Relaxed structures: Cr3Al

In Cr3Al, one Al atom in 8 was replaced by Sn or Pb. All runs used one cell of 32 atoms, in which the atoms and the lattice relaxed.

Cr3Al (Pm-3n), relaxed in r2SCAN (our DFT code):
{"group": "Pm-3n", "cell": {"a": 4.562}, "sites": [["Al", "2a", 0, 0, 0], ["Cr", "6d", 0, 0.25, 0.5]]}

Cr3Al (Pm-3n), relaxed in mBEEF (VASP):
{"group": "Pm-3n", "cell": {"a": 4.521}, "sites": [["Al", "2a", 0, 0, 0], ["Cr", "6d", 0, 0.25, 0.5]]}

Sn substituting for Al in Cr3Al (Pm-3n), 1 in 8, relaxed in r2SCAN (our DFT code):
{"group": "Im-3", "cell": {"a": 9.177}, "sites": [["Al", "6b", 0, 0, 0.5], ["Al", "8c", 0.25, 0.25, 0.25], ["Cr", "24g", 0, 0.1285, 0.2566], ["Cr", "24g", 0, 0.3749, 0.2507], ["Sn", "2a", 0, 0, 0]]}

Sn substituting for Al in Cr3Al (Pm-3n), 1 in 8, relaxed in PBEsol (our DFT code):
{"group": "Im-3", "cell": {"a": 9.14}, "sites": [["Al", "6b", 0, 0, 0.5], ["Al", "8c", 0.25, 0.25, 0.25], ["Cr", "24g", 0, 0.1282, 0.2564], ["Cr", "24g", 0, 0.375, 0.2507], ["Sn", "2a", 0, 0, 0]]}

Sn substituting for Al in Cr3Al (Pm-3n), 1 in 8, relaxed in mBEEF (VASP):
{"group": "Im-3", "cell": {"a": 9.096}, "sites": [["Al", "6b", 0, 0, 0.5], ["Al", "8c", 0.25, 0.25, 0.25], ["Cr", "24g", 0, 0.1298, 0.2567], ["Cr", "24g", 0, 0.3743, 0.2508], ["Sn", "2a", 0, 0, 0]]}

Pb substituting for Al in Cr3Al (Pm-3n), 1 in 8, relaxed in r2SCAN (our DFT code):
{"group": "Im-3", "cell": {"a": 9.198}, "sites": [["Al", "6b", 0, 0, 0.5], ["Al", "8c", 0.25, 0.25, 0.25], ["Cr", "24g", 0, 0.1299, 0.2589], ["Cr", "24g", 0, 0.3748, 0.251], ["Pb", "2a", 0, 0, 0]]}

Pb substituting for Al in Cr3Al (Pm-3n), 1 in 8, relaxed in PBEsol (our DFT code):
{"group": "Im-3", "cell": {"a": 9.159}, "sites": [["Al", "6b", 0, 0, 0.5], ["Al", "8c", 0.25, 0.25, 0.25], ["Cr", "24g", 0, 0.1293, 0.2588], ["Cr", "24g", 0, 0.375, 0.251], ["Pb", "2a", 0, 0, 0]]}

Pb substituting for Al in Cr3Al (Pm-3n), 1 in 8, relaxed in mBEEF (VASP):
{"group": "Im-3", "cell": {"a": 9.118}, "sites": [["Al", "6b", 0, 0, 0.5], ["Al", "8c", 0.25, 0.25, 0.25], ["Cr", "24g", 0, 0.1321, 0.2591], ["Cr", "24g", 0, 0.3738, 0.2512], ["Pb", "2a", 0, 0, 0]]}
